Trigonal TaVCo3Cu from first principles

TaVCo3Cu was built from TaNbCo3Cu (R3m; itself made from TaCo2 by substitution) by replacing Nb by Mo, then replacing Mo by V.

Structure relaxed by r2SCAN in our DFT code. Relaxed separately: the hybrid HSE06 (our DFT code), PBEsol (our DFT code) and the machine-learned potential PET-OMat-S.

Computing times, on virtual CPUs of a shared AMD EPYC server
Method | k-points | One run
r2SCAN (our DFT code) | 10×10×10 | 97 s on 1 CPU
r2SCAN (GPAW) | 10×10×10 | not given
PBEsol (our DFT code) | 10×10×10 | 55 s on 1 CPU
r2SCAN+rVV10 (our DFT code) | 10×10×10 | 53 s on 1 CPU
HSE06 (our DFT code) | 8×8×8 | 57 s on 6 CPUs
PET-OMat-S | n/a | under 1 s on 1 CPU
PBEsol+DMFT (w2dynamics) | 12×12×12 | not given
One run is the wall time to compute the 6-atom cell from scratch, at fixed geometry with those k-points, plus any analysis of its bands, orbitals and charges, which differs between methods. DMFT's k-points and times are for primitive cells, which can have fewer atoms, and one run covers its bands and all the iterations of its loop.

The properties listed below are for a state with no moment on Co. HSE06 tends to make a metal's bands too wide and its moments too large, so a GGA is often nearer to measurement. The density of states is a broadened average over interpolated bands, and can be 20% or more from the value at the Fermi level itself. A review of the runs doubts the formation energy from r2SCAN (our DFT code), r2SCAN+rVV10 (our DFT code) and HSE06 (our DFT code), as a missing or small moment may come from starting with too little spin, or none.

The crystal is trigonal (R3m). Its primitive cell in POSCAR format:
TaVCo3Cu
1.0
2.3582 1.3615 3.7397
-2.3582 1.3615 3.7397
0 -2.723 3.7397
Co Cu V Ta
3 1 1 1
Direct
0.6219 0.1221 0.6219
0.1221 0.6219 0.6219
0.6219 0.6219 0.1221
0.6212 0.6212 0.6212
0.2599 0.2599 0.2599
0.003 0.003 0.003

Property | Method and value
Formation energy (eV/atom) | r2SCAN gives 0.097, HSE06 gives 0.436, PBEsol gives −0.055, PET-OMat-S gives −0.042
Volume per atom (Å³) | r2SCAN gives 12.01, HSE06 gives 12.02, PBEsol gives 11.88, PET-OMat-S gives 12.36
Density of states at E_F (states/eV per atom) | r2SCAN gives 1.10, HSE06 gives 0.30, PBEsol gives 1.25
Highest phonon at Γ (cm⁻¹) | HSE06 gives 437, PBEsol gives 429, PET-OMat-S gives 407

It has no band gap in r2SCAN, and the states at the Fermi level are mainly Co d and V d. It has none in HSE06 either. Dynamical mean-field theory (PBEsol+DMFT in w2dynamics; U = 7.3 eV and J = 0.88 eV on Co d; U = 9.4 eV and J = 0.98 eV on Cu d; U = 4.9 eV and J = 0.64 eV on V d) describes the paramagnet at 600 K. Such results depend on U and J. The paramagnet is a Fermi liquid. It has a mass enhancement of 1.6 and unscreened d moments of up to 0.8 μB.

At 0 K, PBEsol finds it unstable, with imaginary vibration at the zone centre (down to 85i cm⁻¹). In r2SCAN it is unstable against its elements.